Li4SbVO6 (C2/c)

The starting structure is that of Li4CuSbO6 (C2/c), with Cu replaced by V.

Method
VASP relaxed the atoms and the lattice in PBE+U, with PBE PAW potentials (Li_sv, O, V_pv, Sb), a 520 eV cutoff, Gaussian smearing of 0.05 eV, U = 3.25 eV on V d and 5×5×2 k-points along the computed cell's own vectors. r2SCAN was run once at that geometry, with no U, from the same starting spins. The spins are collinear and spin–orbit coupling is left out, so no moment has an orbital part. An atom's moment is the part within a sphere round it, so the atoms' moments needn't add up to the cell's. In a test, such moments on V to Ni lay typically 0.2 to 0.4 μB from measured ordered moments. In a test, a search of spin orders like the one below ended with antiparallel spins for three in four known antiferromagnets, and with parallel ones for seven in eight ferromagnets.

Computing times, on virtual CPUs of a shared Intel Xeon server
Method | k-points | Work | Runs | Total CPU time
PBE+U (VASP) | 5×5×2 | 1 cell of 24 atoms, relaxed | 3 | 56 min
r2SCAN (VASP) | 5×5×2 | 1 cell of 24 atoms, fixed geometry | 1 | 40 min
A total includes any relaxation, mostly from another method's geometry, and further runs for band edges, spin states, other properties or references, whose cells and meshes can differ.

The PBE+U formation energy is against the pure elements, each relaxed by the same method but with no U on V. It includes the fitted corrections of Wang et al. (2021) that the Materials Project uses: −0.687 eV for each O and −1.700 eV for each V. In a test on known compounds, such values lay typically 0.05 eV per atom from measured enthalpies, and over 0.18 in one case of ten. It doesn't show whether the crystal is stable against other compounds.

Structure
The crystal is monoclinic, C2/c (No. 15), with a = 5.276 Å, b = 9.004 Å, c = 9.936 Å, β = 99.5°. These and the sites are of the conventional cell, and the computed one has 24 atoms.

Element | Site | Position | Spin moment in PBE+U (μB) | Spin moment in r2SCAN (μB)
Li | 8f | 0.2409, 0.5734, 0.0007 | 0.00 | 0.00
Li | 4e | 0, 0.5828, 1/4 | 0.00 | 0.00
Li | 4c | 1/4, 1/4, 0 | 0.00 | 0.00
O | 8f | 0.1284, 0.4064, 0.1306 | 0.01 | 0.02
O | 8f | 0.3558, 0.2625, 0.3634 | −0.02 | −0.02
O | 8f | 0.1082, 0.0871, 0.1344 | 0.01 | 0.01
V | 4e | 0, 0.0860, 3/4 | 1.88 | 1.83
Sb | 4e | 0, 0.2519, 1/4 | 0.02 | 0.03

Results
Net spin moment of the 24-atom cell: PBE+U gives 4.00 μB, r2SCAN gives 4.00 μB
Formation energy: PBE+U gives −2.326 eV/atom
Volume: PBE+U gives 9.70 Å³ per atom

In PBE+U the state given has parallel spins, and a gap at the computed k-points. Its spins started with sizes of 3 μB on V. The crystal was first relaxed from a start with parallel spins, and one other pattern of signs was then tried at that geometry. The first state is the one given. The other had antiparallel spins that cancel, and lay within 1 meV per atom of V of it, above or below. So small a difference leaves the true order open. The relaxation kept the symmetry of the atoms and their starting spins. Any distortions of under 0.02 Å were then averaged out.